Relaxed structures: Y3TaO7

The amount of Zr in Y3TaO7 was varied, by putting it in place of one Y atom (8-fold site) in cells of 44 and 22 atoms. In each cell the atoms and the lattice relaxed.

Y3TaO7 (Cmcm), relaxed in PBE (VASP):
{"group": "Cmcm", "cell": {"a": 7.454, "b": 10.548, "c": 7.511}, "sites": [["O", "4c", 0, 0.0664, 0.75], ["O", "4c", 0, 0.3617, 0.75], ["O", "4c", 0, 0.3711, 0.25], ["O", "16h", 0.1969, 0.1249, 0.0326], ["Ta", "4a", 0, 0, 0], ["Y", "4b", 0, 0.5, 0], ["Y", "8g", 0.2329, 0.2333, 0.75]]}

Zr substituting for Y (8-fold site) in Y3TaO7 (Cmcm), 8.33% Zr, spin-polarized, relaxed in PBE (VASP):
{"group": "C2/m", "cell": {"a": 18.173, "b": 7.422, "c": 10.546, "beta": 125.0}, "sites": [["O", "4i", 0.1168, 0.5, 0.9848], ["O", "4i", 0.1182, 0.5, 0.2405], ["O", "4i", 0.1241, 0, 0.7556], ["O", "4i", 0.1242, 0, 0.2051], ["O", "4i", 0.1257, 0, 0.4902], ["O", "4i", 0.126, 0.5, 0.6935], ["O", "8j", 0.0115, 0.2143, 0.8908], ["O", "8j", 0.0162, 0.3018, 0.3917], ["O", "8j", 0.2331, 0.2018, 0.1082], ["O", "8j", 0.2342, 0.3011, 0.6113], ["Ta", "2a", 0, 0, 0], ["Ta", "2d", 0, 0.5, 0.5], ["Ta", "4i", 0.2454, 0, 0.2428], ["Y", "2c", 0, 0, 0.5], ["Y", "4i", 0.2484, 0, 0.7478], ["Y", "8j", 0.1223, 0.2666, 0.8577], ["Y", "8j", 0.1256, 0.2333, 0.3592], ["Zr", "2b", 0, 0.5, 0]]}

Zr substituting for Y (8-fold site) in Y3TaO7 (Cmcm), 16.7% Zr, spin-polarized, relaxed in PBE (VASP):
{"group": "C2/m", "cell": {"a": 10.52, "b": 7.384, "c": 7.407, "beta": 91.26}, "sites": [["O", "4i", 0.0808, 0, 0.25], ["O", "4i", 0.1252, 0.5, 0.2633], ["O", "4i", 0.1292, 0.5, 0.7369], ["O", "8j", 0.12, 0.2177, 0.5209], ["O", "8j", 0.1233, 0.2026, 0.9663], ["Ta", "2a", 0, 0, 0], ["Ta", "2c", 0, 0, 0.5], ["Y", "2b", 0, 0.5, 0], ["Y", "8j", 0.2358, 0.2342, 0.2545], ["Zr", "2d", 0, 0.5, 0.5]]}
